Relaxed structures: Zr4PdAu

Films of Zr4PdAu with (110) faces were cut to different thicknesses. Each has the bulk's composition, and bare surfaces. The in-plane lattice was held at the bulk's, and all atoms relaxed.

Zr4PdAu (P4/mmm), relaxed in r2SCAN:
{"group": "P4/mmm", "cell": {"a": 3.317, "c": 11.224}, "sites": [["Au", "1d", 0.5, 0.5, 0.5], ["Pd", "1a", 0, 0, 0], ["Zr", "2g", 0, 0, 0.3356], ["Zr", "2h", 0.5, 0.5, 0.1517]]}

The (110) surface of Zr4PdAu (P4/mmm), 4.7 Å film, relaxed in r2SCAN:
12
Lattice="11.2241 0 0 0 4.6906 0 0 0 15.3281" pbc="T T F"
Au 5.612 0 6.259
Zr 1.792 0 6.616
Zr 9.432 0 6.616
Zr 3.996 2.345 6.673
Zr 7.228 2.345 6.673
Pd 0 2.345 6.766
Pd 0 0 8.562
Zr 3.996 0 8.655
Zr 7.228 0 8.655
Zr 1.792 2.345 8.712
Zr 9.432 2.345 8.712
Au 5.612 2.345 9.069

The (110) surface of Zr4PdAu (P4/mmm), 4.7 Å film, relaxed in PBEsol:
12
Lattice="11.0464 0 0 0 4.6563 0 0 0 15.3281" pbc="T T F"
Au 5.523 0 6.248
Zr 1.757 0 6.602
Zr 9.289 0 6.602
Zr 3.918 2.328 6.699
Zr 7.128 2.328 6.699
Pd 0 2.328 6.757
Pd 0 0 8.571
Zr 3.918 0 8.629
Zr 7.128 0 8.629
Zr 1.757 2.328 8.726
Zr 9.289 2.328 8.726
Au 5.523 2.328 9.08

The (110) surface of Zr4PdAu (P4/mmm), 7.0 Å film, relaxed in r2SCAN:
18
Lattice="11.2241 0 0 0 4.6906 0 0 0 17.6563" pbc="T T F"
Zr 1.638 0 6.548
Zr 9.586 0 6.548
Zr 3.845 2.345 6.547
Zr 7.379 2.345 6.547
Au 5.612 0 6.612
Pd 0 2.345 6.616
Pd 0 0 8.828
Zr 3.758 0 8.828
Zr 7.466 0 8.828
Zr 1.739 2.345 8.828
Au 5.612 2.345 8.828
Zr 9.485 2.345 8.828
Au 5.612 0 11.044
Pd 0 2.345 11.041
Zr 1.638 0 11.108
Zr 9.586 0 11.108
Zr 3.845 2.345 11.109
Zr 7.379 2.345 11.109

The (110) surface of Zr4PdAu (P4/mmm), 7.0 Å film, relaxed in PBEsol:
18
Lattice="11.0464 0 0 0 4.6563 0 0 0 17.6563" pbc="T T F"
Zr 1.622 0 6.564
Au 5.523 0 6.618
Zr 9.424 0 6.564
Pd 0 2.328 6.632
Zr 3.777 2.328 6.555
Zr 7.269 2.328 6.555
Pd 0 0 8.828
Zr 3.702 0 8.828
Zr 7.345 0 8.828
Zr 1.714 2.328 8.828
Au 5.523 2.328 8.828
Zr 9.332 2.328 8.828
Au 5.523 0 11.038
Pd 0 2.328 11.025
Zr 1.622 0 11.092
Zr 9.424 0 11.092
Zr 3.777 2.328 11.102
Zr 7.269 2.328 11.102

The (110) surface of Zr4PdAu (P4/mmm), 9.3 Å film, relaxed in r2SCAN:
24
Lattice="11.2241 0 0 0 4.6906 0 0 0 19.9844" pbc="T T F"
Zr 1.653 0 6.52
Zr 9.571 0 6.52
Pd 0 2.345 6.549
Au 5.612 0 6.595
Zr 3.867 2.345 6.601
Zr 7.357 2.345 6.601
Pd 0 0 8.671
Zr 3.731 0 8.799
Zr 7.493 0 8.799
Zr 1.705 2.345 8.787
Zr 9.519 2.345 8.787
Au 5.612 2.345 8.918
Au 5.612 0 11.067
Zr 1.705 0 11.197
Zr 9.519 0 11.197
Zr 3.731 2.345 11.185
Zr 7.493 2.345 11.185
Pd 0 2.345 11.314
Pd 0 0 13.436
Zr 3.867 0 13.383
Zr 7.357 0 13.383
Au 5.612 2.345 13.389
Zr 1.653 2.345 13.464
Zr 9.571 2.345 13.464

The (110) surface of Zr4PdAu (P4/mmm), 9.3 Å film, relaxed in PBEsol:
24
Lattice="11.0464 0 0 0 4.6563 0 0 0 19.9844" pbc="T T F"
Pd 0 2.328 6.547
Zr 1.615 0 6.551
Au 5.523 0 6.61
Zr 9.431 0 6.551
Zr 3.796 2.328 6.617
Zr 7.25 2.328 6.617
Pd 0 0 8.782
Zr 3.671 0 8.798
Zr 7.376 0 8.798
Zr 1.678 2.328 8.786
Zr 9.368 2.328 8.786
Au 5.523 2.328 8.944
Au 5.523 0 11.041
Zr 1.678 0 11.199
Zr 9.368 0 11.199
Pd 0 2.328 11.203
Zr 3.671 2.328 11.186
Zr 7.376 2.328 11.186
Pd 0 0 13.437
Zr 3.796 0 13.367
Zr 7.25 0 13.367
Zr 1.615 2.328 13.434
Au 5.523 2.328 13.374
Zr 9.431 2.328 13.434
